Relaxed structures: HgSnNP

One point defect at a time was put into HgSnNP: Sn-on-Hg antisite; Sn interstitial. The perfect cell has 36 atoms. Its lattice was held, and the atoms relaxed.

A neutral Sn-on-Hg antisite in HgSnNP (P3m1), 36-atom cell, relaxed in PBE (Quantum ESPRESSO):
{"group": "R3m", "cell": {"a": 11.789, "c": 19.6}, "sites": [["Hg", "3a", 0, 0, 0.2337], ["Hg", "3a", 0, 0, 0.5673], ["Hg", "18c", 0.0078, 0.3371, 0.2318], ["N", "9b", 0.101, 0.2021, 0.9325], ["N", "9b", 0.11, 0.555, 0.2672], ["N", "9b", 0.1108, 0.2216, 0.2662], ["P", "3a", 0, 0, 0.0998], ["P", "3a", 0, 0, 0.4329], ["P", "3a", 0, 0, 0.766], ["P", "18c", 0.0003, 0.333, 0.0977], ["Sn", "3a", 0, 0, 0.9041], ["Sn", "9b", 0.1088, 0.5544, 0.3716], ["Sn", "9b", 0.1098, 0.2196, 0.0378], ["Sn", "9b", 0.1106, 0.2213, 0.3712]]}

A neutral Sn interstitial in HgSnNP (P3m1), 36-atom cell, relaxed in PBE (Quantum ESPRESSO):
37
Lattice="5.8943 3.4031 -6.5334 5.8943 -3.4031 6.5334 0 -6.8061 -6.5334" pbc="T T T"
Sn 5.918 -3.372 -9.508
N 5.983 -3.346 -7.431
Hg 8.766 -4.705 -7.107
Hg 5.461 -5.477 -6.768
Hg 3.913 -2.522 -6.759
Hg 1.925 -5.577 -6.736
Hg 7.621 -1.927 -6.492
Hg 6.8 1.355 -6.481
P 9.887 -5.844 -4.418
P 1.988 -5.663 -4.161
P 6.016 -5.633 -4.229
P 3.978 -2.247 -4.163
P 8.06 -2.387 -3.975
P 6.053 1.111 -4.012
Sn 4.029 -6.695 -3.085
Sn 7.952 -6.833 -3.048
Sn 2.018 -3.389 -2.996
Sn 5.942 -3.406 -3.008
Sn 3.934 0.017 -3.004
Sn 7.995 -0.091 -2.902
Sn 9.977 -3.601 -2.423
N 3.852 -6.327 -1.054
N 7.834 -6.804 -0.973
N 5.784 -3.622 -0.94
N 2.261 -3.401 -0.949
N 3.839 -0.038 -0.93
N 8.104 0.09 -0.822
N 9.816 -2.697 -0.48
Hg 7.721 -3.125 -0.293
Hg 4.246 -2.164 -0.19
Hg 5.858 -5.964 -0.097
Sn 9.911 -0.684 0.048
P 4.001 -2.251 2.437
P 7.82 -2.34 2.406
P 5.834 -5.776 2.518
Sn 5.912 -3.487 3.6
N 5.862 -3.505 5.666
